Crystal record: Sn2WMoS8 (Pmm2)

The starting structure is that of WS2 (P6_3/mmc), with 1/2 of the W replaced by Sn and 1/4 of the W replaced by Mo in one ordered arrangement.

We optimised the atoms and lattice with plane-wave rVV10 in the DFT code, keeping the symmetry. We then ran r2SCAN+rVV10 on the result.

Computing times, on virtual CPUs of a shared Intel Xeon (Granite Rapids) server
Method | k-points | One run
rVV10 | 10×3×5 | 2.8 min on 1 CPU
r2SCAN+rVV10 | 10×3×5 | 1.7 min on 1 CPU
One run is the wall time to compute the 12-atom cell from scratch, at fixed geometry with those k-points, plus any analysis of its bands, orbitals and charges, which differs between methods.

The density of states is a broadened average over interpolated bands, and can be 20% or more from the value at the Fermi level itself. The formation energy's elemental references include the S8 molecule. The geometry comes from the rVV10 functional, which tends to make lattice constants too large, by up to about 3%.

The crystal is orthorhombic (Pmm2). Its primitive cell in fractional coordinates:
a, b, c = 3.43, 11.734, 6.469 Å; α, β, γ = 90°, 90°, 90°
S 0.5 0.3707 0.7873
S 0.5 0.8648 0.1336
S 0.5 0.6293 0.7873
S 0.5 0.1352 0.1336
S 0 0.3646 0.3691
S 0 0.8709 0.7106
S 0 0.6354 0.3691
S 0 0.1291 0.7106
Mo 0.5 0 0.8515
Sn 0.5 0.5 0.1581
Sn 0 0 0.3415
W 0 0.5 0.6475

Formation energy (eV/atom): rVV10 gives −0.431
Volume per atom (Å³): rVV10 gives 21.70
Density of states within 0.4 eV of E_F (states/eV per atom): rVV10 gives 0.37, r2SCAN+rVV10 gives 0.32

It has no band gap in rVV10, and the states at the Fermi level are mainly S p and Mo d.